Relaxed structures: In2Ga3As5

Films of In2Ga3As5 with (100) faces were cut to different thicknesses. Each has the bulk's composition, and bare surfaces. Indices refer to the conventional cell of the ordered crystal (Imm2). On the cubic axes of the simpler crystal in which Ga and In aren't told apart, (100) is of the type {110}. The in-plane lattice was held at the bulk's, and all atoms relaxed.

The (100) surface of In2Ga3As5 (Imm2), 4.2 Å film, relaxed in PBE (GPAW):
20
Lattice="5.9399 0 0 0 20.9402 0 0 0 15.0923" pbc="T T F"
As 1.624 0 5.995
As 1.625 4.383 6.209
As 1.625 16.557 6.209
As 1.826 8.432 6.402
As 1.826 12.508 6.402
In 2.733 2.144 7.084
In 2.733 18.796 7.084
Ga 2.745 6.309 7.304
Ga 2.745 14.632 7.304
Ga 2.794 10.47 7.454
Ga 5.764 0 7.638
Ga 5.714 4.162 7.788
Ga 5.714 16.779 7.788
In 5.703 8.326 8.009
In 5.703 12.614 8.009
As 4.795 2.038 8.69
As 4.795 18.903 8.69
As 4.595 6.087 8.883
As 4.595 14.853 8.883
As 4.594 10.47 9.098

The (100) surface of In2Ga3As5 (Imm2), 6.3 Å film, relaxed in PBE (GPAW):
30
Lattice="5.9399 0 0 0 20.9402 0 0 0 17.1846" pbc="T T F"
As 1.595 8.412 6.202
As 1.595 12.528 6.202
As 1.337 0 6.272
As 1.374 4.373 6.31
As 1.374 16.567 6.31
In 2.752 2.167 6.834
In 2.752 18.773 6.834
Ga 2.737 6.344 6.924
Ga 2.777 10.47 6.896
Ga 2.737 14.596 6.924
Ga 0.297 0 8.592
As 4.78 2.101 8.592
Ga 0.264 4.216 8.592
As 4.598 6.2 8.592
In 0.29 8.34 8.592
As 4.602 10.47 8.592
In 0.29 12.6 8.592
As 4.598 14.741 8.592
Ga 0.264 16.724 8.592
As 4.78 18.84 8.592
Ga 2.737 6.344 10.261
Ga 2.777 10.47 10.289
Ga 2.737 14.596 10.261
In 2.752 2.167 10.35
In 2.752 18.773 10.35
As 1.337 0 10.913
As 1.374 4.373 10.874
As 1.374 16.567 10.874
As 1.595 8.412 10.983
As 1.595 12.528 10.983

The (100) surface of In2Ga3As5 (Imm2), 8.4 Å film, relaxed in PBE (GPAW):
40
Lattice="5.9399 0 0 0 20.9402 0 0 0 19.2768" pbc="T T F"
As 1.352 0 6.145
As 1.609 8.424 6.246
As 1.609 12.517 6.246
As 1.374 4.398 6.274
As 1.374 16.542 6.274
In 2.676 2.17 6.886
In 2.676 18.77 6.886
Ga 2.685 6.346 7.056
Ga 2.725 10.47 7.089
Ga 2.685 14.594 7.056
Ga 0.17 0 8.349
Ga 0.142 4.21 8.449
Ga 0.142 16.73 8.449
In 0.167 8.34 8.509
In 0.167 12.6 8.509
As 4.715 2.094 8.552
As 4.715 18.846 8.552
As 4.525 6.184 8.701
As 4.525 14.756 8.701
As 4.518 10.47 8.782
As 1.548 0 10.494
As 1.555 4.286 10.576
As 1.555 16.654 10.576
As 1.745 8.376 10.725
As 1.745 12.564 10.725
In 3.137 2.13 10.767
Ga 3.111 6.26 10.828
Ga 3.111 14.681 10.828
In 3.137 18.81 10.767
Ga 3.14 10.47 10.927
Ga 5.695 0 12.187
Ga 5.655 4.124 12.22
Ga 5.655 16.816 12.22
In 5.646 8.3 12.391
In 5.646 12.641 12.391
As 4.579 2.047 13.03
As 4.344 6.072 13.003
As 4.344 14.868 13.003
As 4.579 18.894 13.03
As 4.322 10.47 13.132
